In2Ga3AsBi4 (R3m)

In2Ga3AsBi4 was derived from In2Ga3AsSb4 (R3m; itself made from GaSb by substitution) by replacing Sb by Bi.

Our DFT code relaxed the cell in r2SCAN, with our DFT code's soft PAW datasets, plane waves to 500 eV, Gaussian smearing of 0.02 eV. A copy was also relaxed with PBEsol (our DFT code).

Computing times, on virtual CPUs of a shared AMD EPYC server
Method | k-points | One run
r2SCAN (our DFT code) | 6×6×6 | 2.1 min on 1 CPU
PBEsol (our DFT code) | 6×6×6 | 65 s on 1 CPU
MGGAC (VASP) | 6×6×6 | not given
TPSS (VASP) | 6×6×6 | not given
HSE06 (our DFT code) | 4×4×4 | 91 s on 4 CPUs
One run is the wall time to compute the 10-atom cell from scratch, at fixed geometry with those k-points, plus any analysis of its bands, orbitals and charges, which differs between methods.

For the thermal conductivity, force constants were fitted to randomly displaced supercells, with k-meshes of their own, for the phonons' Boltzmann equation with three-phonon, four-phonon and isotope scattering. The crystal is perfect, ordered and at its 0 K volume, and conduction and scattering by electrons are left out. With r2SCAN or PBEsol, half of about 90 measured crystals came within a fifth and nine in ten within a factor of 2, not counting the softest and most anharmonic, for which no value is given. Where a gap was too narrow for Born charges, long-range dipole forces are left out, which in tests changed a value by up to about 10%. A random alloy can conduct several times less than an ordered one, and tens of times less if its masses differ widely. A review of the runs doubts the mean lattice thermal conductivity at 300 K from r2SCAN (our DFT code) and PBEsol (our DFT code), as the k-mesh, or the interpolation on it, may be too coarse.

{"space_group": "R3m (No. 160, hexagonal axes)", "abc_angstrom": [4.522, 4.522, 55.188], "angles": [90, 90, 120], "sites": [["Ga", "3a", 0, 0, 0.6043], ["Ga", "3a", 0, 0, 0.7981], ["Ga", "3a", 0, 0, 0.3989], ["As", "3a", 0, 0, 0.649], ["In", "3a", 0, 0, 0.9964], ["In", "3a", 0, 0, 0.2023], ["Bi", "3a", 0, 0, 0.2548], ["Bi", "3a", 0, 0, 0.8478], ["Bi", "3a", 0, 0, 0.4488], ["Bi", "3a", 0, 0, 0.0496]]}

Method | Formation energy (eV/atom) | Volume per atom (Å³) | Mean lattice thermal conductivity at 300 K (W/(m K)) | Bulk modulus (GPa)
r2SCAN | −0.086 | 32.58 | 4.8 | n/a
PBEsol | 0.023 | 32.18 | 2.2 | 42

It has no band gap in r2SCAN. The hybrid PBE0 in our DFT code has no result, as its electronic state failed the program's own checks.

At 0 K, r2SCAN finds no imaginary vibration at the zone centre, though the machine-learned potential PET-OMat-S+D3(BJ) finds it unstable, with imaginary vibration in a supercell of 40 atoms (down to 27i cm⁻¹).